Relaxed structures: PdAuIn4

In PdAuIn4, every Pd atom was replaced by Co or Cu. Each began in the structure of PdAuIn4, and the atoms and the lattice relaxed within its symmetry.

PdAuIn4 (P4/mmm), relaxed in PBEsol (our DFT code):
{"group": "P4/mmm", "cell": {"a": 4.518, "c": 6.54}, "sites": [["Au", "1d", 0.5, 0.5, 0.5], ["In", "4i", 0, 0.5, 0.2416], ["Pd", "1a", 0, 0, 0]]}

PdAuIn4 (P4/mmm), relaxed in optB88-vdW (VASP):
{"group": "P4/mmm", "cell": {"a": 4.618, "c": 6.68}, "sites": [["Au", "1d", 0.5, 0.5, 0.5], ["In", "4i", 0, 0.5, 0.2406], ["Pd", "1a", 0, 0, 0]]}

PdAuIn4 (P4/mmm), relaxed in mBEEF (VASP):
{"group": "P4/mmm", "cell": {"a": 4.531, "c": 6.53}, "sites": [["Au", "1d", 0.5, 0.5, 0.5], ["In", "4i", 0, 0.5, 0.2425], ["Pd", "1a", 0, 0, 0]]}

PdAuIn4 (P4/mmm), relaxed in r2SCAN+rVV10 (our DFT code):
{"group": "P4/mmm", "cell": {"a": 4.52, "c": 6.542}, "sites": [["Au", "1d", 0.5, 0.5, 0.5], ["In", "4i", 0, 0.5, 0.2418], ["Pd", "1a", 0, 0, 0]]}

PdAuIn4 (P4/mmm), relaxed in HSEsol (our DFT code):
{"group": "P4/mmm", "cell": {"a": 4.51, "c": 6.467}, "sites": [["Au", "1d", 0.5, 0.5, 0.5], ["In", "4i", 0, 0.5, 0.2422], ["Pd", "1a", 0, 0, 0]]}

CoAuIn4 (P4/mmm), relaxed in PBEsol (our DFT code):
{"group": "P4/mmm", "cell": {"a": 4.4, "c": 6.515}, "sites": [["Au", "1d", 0.5, 0.5, 0.5], ["Co", "1a", 0, 0, 0], ["In", "4i", 0, 0.5, 0.2278]]}

CoAuIn4 (P4/mmm), relaxed in optB88-vdW (VASP):
{"group": "P4/mmm", "cell": {"a": 4.471, "c": 6.636}, "sites": [["Au", "1d", 0.5, 0.5, 0.5], ["Co", "1a", 0, 0, 0], ["In", "4i", 0, 0.5, 0.2273]]}

CoAuIn4 (P4/mmm), relaxed in r2SCAN+rVV10 (our DFT code):
{"group": "P4/mmm", "cell": {"a": 4.401, "c": 6.527}, "sites": [["Au", "1d", 0.5, 0.5, 0.5], ["Co", "1a", 0, 0, 0], ["In", "4i", 0, 0.5, 0.2279]]}

CoAuIn4 (P4/mmm), relaxed in HSE06 (our DFT code):
{"group": "P4/mmm", "cell": {"a": 4.425, "c": 6.563}, "sites": [["Au", "1d", 0.5, 0.5, 0.5], ["Co", "1a", 0, 0, 0], ["In", "4i", 0, 0.5, 0.2256]]}

CuAuIn4 (P4/mmm), relaxed in PBEsol (our DFT code):
{"group": "P4/mmm", "cell": {"a": 4.52, "c": 6.417}, "sites": [["Au", "1d", 0.5, 0.5, 0.5], ["Cu", "1a", 0, 0, 0], ["In", "4i", 0, 0.5, 0.2388]]}

CuAuIn4 (P4/mmm), relaxed in optB88-vdW (VASP):
{"group": "P4/mmm", "cell": {"a": 4.621, "c": 6.566}, "sites": [["Au", "1d", 0.5, 0.5, 0.5], ["Cu", "1a", 0, 0, 0], ["In", "4i", 0, 0.5, 0.2388]]}

CuAuIn4 (P4/mmm), relaxed in r2SCAN+rVV10 (our DFT code):
{"group": "P4/mmm", "cell": {"a": 4.519, "c": 6.417}, "sites": [["Au", "1d", 0.5, 0.5, 0.5], ["Cu", "1a", 0, 0, 0], ["In", "4i", 0, 0.5, 0.2387]]}

CuAuIn4 (P4/mmm), relaxed in HSEsol (our DFT code):
{"group": "P4/mmm", "cell": {"a": 4.493, "c": 6.418}, "sites": [["Au", "1d", 0.5, 0.5, 0.5], ["Cu", "1a", 0, 0, 0], ["In", "4i", 0, 0.5, 0.2384]]}
